Relaxed structures: In2AlAs2Sb

Films of In2AlAs2Sb with (010) faces were cut to different thicknesses. Each has the bulk's composition, and bare surfaces. Indices refer to the conventional cell of the ordered crystal (Imm2). On the tetragonal axes of the simpler crystal in which Al and In aren't told apart, (010) is of the type {100}. The in-plane lattice was held at the bulk's, and all atoms relaxed.

The (010) surface of In2AlAs2Sb (Imm2), 4.3 Å film, relaxed in r2SCAN (VASP):
12
Lattice="4.3128 0 0 0 18.3633 0 0 0 15.1404" pbc="T T F"
Sb 2.156 9.616 5.351
As 2.156 2.872 6.214
In 0 10.542 6.832
In 0 4.195 6.891
Al 2.156 7.477 6.867
As 2.156 15.796 7.381
As 0 6.615 7.76
In 2.156 13.377 8.25
In 2.156 1.36 8.309
Al 0 16.659 8.273
As 0 12.054 8.926
Sb 0 0.434 9.79

The (010) surface of In2AlAs2Sb (Imm2), 4.3 Å film, relaxed in LDA (VASP):
12
Lattice="4.2727 0 0 0 18.1252 0 0 0 15.1404" pbc="T T F"
Sb 2.136 9.401 5.493
As 2.136 2.936 6.251
In 0 10.379 6.911
In 0 4.188 7.03
Al 2.136 7.357 7.111
As 2.136 15.584 7.085
Al 0 16.419 8.029
As 0 6.521 8.055
In 2.136 13.25 8.11
In 2.136 1.316 8.23
As 0 11.999 8.89
Sb 0 0.339 9.648

The (010) surface of In2AlAs2Sb (Imm2), 6.4 Å film, relaxed in r2SCAN (VASP):
18
Lattice="4.3128 0 0 0 18.3633 0 0 0 17.2809" pbc="T T F"
As 2.156 3.128 6.23
Sb 2.156 8.966 6.167
As 2.156 15.349 6.268
In 0 4.473 6.862
In 0 10.526 6.89
Al 0 16.468 6.867
Sb 0 0.098 8.64
In 2.156 1.927 8.64
As 0 6.444 8.64
Al 2.156 7.809 8.64
As 0 12.501 8.64
In 2.156 14.081 8.64
In 0 4.473 10.419
In 0 10.526 10.391
Al 0 16.468 10.414
As 2.156 15.349 11.013
As 2.156 3.128 11.051
Sb 2.156 8.966 11.113

The (010) surface of In2AlAs2Sb (Imm2), 6.4 Å film, relaxed in LDA (VASP):
18
Lattice="4.2727 0 0 0 18.1252 0 0 0 17.2809" pbc="T T F"
As 2.136 3.078 6.248
Sb 2.136 8.849 6.183
As 2.136 15.127 6.284
In 0 4.406 6.896
In 0 10.381 6.927
Al 0 16.251 6.899
Sb 0 0.126 8.64
In 2.136 1.927 8.64
As 0 6.368 8.64
Al 2.136 7.728 8.64
As 0 12.352 8.64
In 2.136 13.911 8.64
In 0 4.406 10.384
In 0 10.381 10.353
Al 0 16.251 10.382
As 2.136 3.078 11.033
As 2.136 15.127 10.997
Sb 2.136 8.849 11.098

The (010) surface of In2AlAs2Sb (Imm2), 8.6 Å film, relaxed in r2SCAN (VASP):
24
Lattice="4.3128 0 0 0 18.3633 0 0 0 19.4213" pbc="T T F"
As 2.156 3.186 6.128
Sb 2.156 9.005 6.164
As 2.156 15.275 6.226
In 0 4.436 6.947
Al 0 16.36 6.882
In 0 10.453 7.113
In 2.156 1.771 8.366
Al 2.156 7.71 8.513
In 2.156 13.977 8.548
Sb 0 18.358 8.618
As 0 6.389 8.693
As 0 12.44 8.796
As 2.156 3.259 10.625
As 2.156 15.571 10.729
Sb 2.156 9.176 10.804
In 0 4.795 10.873
Al 0 16.892 10.908
In 0 10.953 11.055
In 2.156 1.271 12.309
Al 2.156 7.178 12.539
In 2.156 13.618 12.474
As 0 6.094 13.196
As 0 12.368 13.294
Sb 0 18.186 13.257

The (010) surface of In2AlAs2Sb (Imm2), 8.6 Å film, relaxed in LDA (VASP):
24
Lattice="4.2727 0 0 0 18.1252 0 0 0 19.4213" pbc="T T F"
As 2.136 3.148 6.168
Sb 2.136 8.886 6.193
As 2.136 15.053 6.246
Al 0 16.138 6.921
In 0 4.372 7.006
In 0 10.299 7.161
In 2.136 1.763 8.39
Al 2.136 7.623 8.533
Sb 0 0.015 8.627
In 2.136 13.796 8.555
As 0 6.312 8.722
As 0 12.284 8.803
As 2.136 3.221 10.619
As 2.136 15.375 10.699
Sb 2.136 9.078 10.794
In 0 4.733 10.866
Al 0 16.685 10.888
In 0 10.826 11.031
In 2.136 1.237 12.261
In 2.136 13.435 12.416
Al 2.136 7.075 12.5
As 0 5.99 13.175
Sb 0 17.949 13.229
As 0 12.211 13.254
